Relaxed structures: Pt4SSe4Te3

Biaxial strain was applied to Pt4SSe4Te3 in the (0001) plane. Positive strain is tensile. The atoms and the rest of the lattice relaxed, so that the only stress is the imposed one.

Pt4SSe4Te3 (P3m1), -1.5% biaxial strain in the (0001) plane, relaxed in PBE+D3(BJ) (VASP):
{"group": "P3m1", "cell": {"a": 3.802, "c": 19.81}, "sites": [["Pt", "1c", "2/3", "1/3", 0.2353], ["Pt", "1c", "2/3", "1/3", 0.512], ["Pt", "1c", "2/3", "1/3", 0.7544], ["Pt", "1c", "2/3", "1/3", 0.994], ["S", "1a", 0, 0, 0.6975], ["Se", "1a", 0, 0, 0.1687], ["Se", "1a", 0, 0, 0.93], ["Se", "1b", "1/3", "2/3", 0.0579], ["Se", "1b", "1/3", "2/3", 0.8178], ["Te", "1a", 0, 0, 0.4367], ["Te", "1b", "1/3", "2/3", 0.3082], ["Te", "1b", "1/3", "2/3", 0.5875]]}

Pt4SSe4Te3 (P3m1), -0.75% biaxial strain in the (0001) plane, relaxed in PBE+D3(BJ) (VASP):
{"group": "P3m1", "cell": {"a": 3.831, "c": 19.614}, "sites": [["Pt", "1c", "2/3", "1/3", 0.2356], ["Pt", "1c", "2/3", "1/3", 0.5118], ["Pt", "1c", "2/3", "1/3", 0.7543], ["Pt", "1c", "2/3", "1/3", 0.994], ["S", "1a", 0, 0, 0.6977], ["Se", "1a", 0, 0, 0.169], ["Se", "1a", 0, 0, 0.9302], ["Se", "1b", "1/3", "2/3", 0.0577], ["Se", "1b", "1/3", "2/3", 0.8176], ["Te", "1a", 0, 0, 0.4368], ["Te", "1b", "1/3", "2/3", 0.3082], ["Te", "1b", "1/3", "2/3", 0.5872]]}

Pt4SSe4Te3 (P3m1), +0.75% biaxial strain in the (0001) plane, relaxed in PBE+D3(BJ) (VASP):
{"group": "P3m1", "cell": {"a": 3.889, "c": 19.25}, "sites": [["Pt", "1c", "2/3", "1/3", 0.2358], ["Pt", "1c", "2/3", "1/3", 0.5114], ["Pt", "1c", "2/3", "1/3", 0.7545], ["Pt", "1c", "2/3", "1/3", 0.9939], ["S", "1a", 0, 0, 0.6982], ["Se", "1a", 0, 0, 0.1694], ["Se", "1a", 0, 0, 0.9305], ["Se", "1b", "1/3", "2/3", 0.0572], ["Se", "1b", "1/3", "2/3", 0.8174], ["Te", "1a", 0, 0, 0.4371], ["Te", "1b", "1/3", "2/3", 0.3078], ["Te", "1b", "1/3", "2/3", 0.5867]]}

Pt4SSe4Te3 (P3m1), +1.5% biaxial strain in the (0001) plane, relaxed in PBE+D3(BJ) (VASP):
{"group": "P3m1", "cell": {"a": 3.918, "c": 19.071}, "sites": [["Pt", "1c", "2/3", "1/3", 0.2359], ["Pt", "1c", "2/3", "1/3", 0.5113], ["Pt", "1c", "2/3", "1/3", 0.7545], ["Pt", "1c", "2/3", "1/3", 0.9938], ["S", "1a", 0, 0, 0.6985], ["Se", "1a", 0, 0, 0.1696], ["Se", "1a", 0, 0, 0.9306], ["Se", "1b", "1/3", "2/3", 0.0569], ["Se", "1b", "1/3", "2/3", 0.8172], ["Te", "1a", 0, 0, 0.4373], ["Te", "1b", "1/3", "2/3", 0.3076], ["Te", "1b", "1/3", "2/3", 0.5866]]}

Pt4SSe4Te3 (P3m1), +1.5% biaxial strain in the (0001) plane, other dimensions held, relaxed in PBE+D3(BJ) (VASP):
{"group": "P3m1", "cell": {"a": 3.918, "c": 19.433}, "sites": [["Pt", "1c", "2/3", "1/3", 0.2361], ["Pt", "1c", "2/3", "1/3", 0.5116], ["Pt", "1c", "2/3", "1/3", 0.7543], ["Pt", "1c", "2/3", "1/3", 0.9938], ["S", "1a", 0, 0, 0.6988], ["Se", "1a", 0, 0, 0.1707], ["Se", "1a", 0, 0, 0.9313], ["Se", "1b", "1/3", "2/3", 0.0562], ["Se", "1b", "1/3", "2/3", 0.8161], ["Te", "1a", 0, 0, 0.4384], ["Te", "1b", "1/3", "2/3", 0.307], ["Te", "1b", "1/3", "2/3", 0.5858]]}
